Relaxed structures: AgIn2

Biaxial strain was applied to AgIn2 in the (001) plane. Positive strain is tensile. The atoms and the rest of the lattice relaxed, so that the only stress is the imposed one.

AgIn2 (I4/mcm), relaxed in AM05 (VASP):
{"group": "I4/mcm", "cell": {"a": 6.832, "c": 5.598}, "sites": [["Ag", "4a", 0, 0, 0.25], ["In", "8h", 0.1551, 0.3449, 0.5]]}

AgIn2 (I4/mcm), -1% biaxial strain in the (001) plane, relaxed in PBEsol (our DFT code):
{"group": "I4/mcm", "cell": {"a": 6.759, "c": 5.639}, "sites": [["Ag", "4a", 0, 0, 0.25], ["In", "8h", 0.1555, 0.3445, 0.5]]}

AgIn2 (I4/mcm), -0.5% biaxial strain in the (001) plane, relaxed in PBEsol (our DFT code):
{"group": "I4/mcm", "cell": {"a": 6.793, "c": 5.62}, "sites": [["Ag", "4a", 0, 0, 0.25], ["In", "8h", 0.1552, 0.3448, 0.5]]}

AgIn2 (I4/mcm), +0.5% biaxial strain in the (001) plane, relaxed in PBEsol (our DFT code):
{"group": "I4/mcm", "cell": {"a": 6.861, "c": 5.579}, "sites": [["Ag", "4a", 0, 0, 0.25], ["In", "8h", 0.1547, 0.3453, 0]]}

AgIn2 (I4/mcm), +1% biaxial strain in the (001) plane, relaxed in PBEsol (our DFT code):
{"group": "I4/mcm", "cell": {"a": 6.895, "c": 5.556}, "sites": [["Ag", "4a", 0, 0, 0.25], ["In", "8h", 0.1544, 0.3456, 0]]}

AgIn2 (I4/mcm), +1% biaxial strain in the (001) plane, relaxed in AM05 (VASP):
{"group": "I4/mcm", "cell": {"a": 6.899, "c": 5.557}, "sites": [["Ag", "4a", 0, 0, 0.25], ["In", "8h", 0.1546, 0.3454, 0]]}

AgIn2 (I4/mcm), +1% biaxial strain in the (001) plane, relaxed in r2SCAN (our DFT code):
{"group": "I4/mcm", "cell": {"a": 6.967, "c": 5.614}, "sites": [["Ag", "4a", 0, 0, 0.25], ["In", "8h", 0.1542, 0.3458, 0]]}

AgIn2 (I4/mcm), +1% biaxial strain in the (001) plane, other dimensions held, relaxed in PBEsol (our DFT code):
{"group": "I4/mcm", "cell": {"a": 6.895, "c": 5.6}, "sites": [["Ag", "4a", 0, 0, 0.25], ["In", "8h", 0.1548, 0.3452, 0]]}
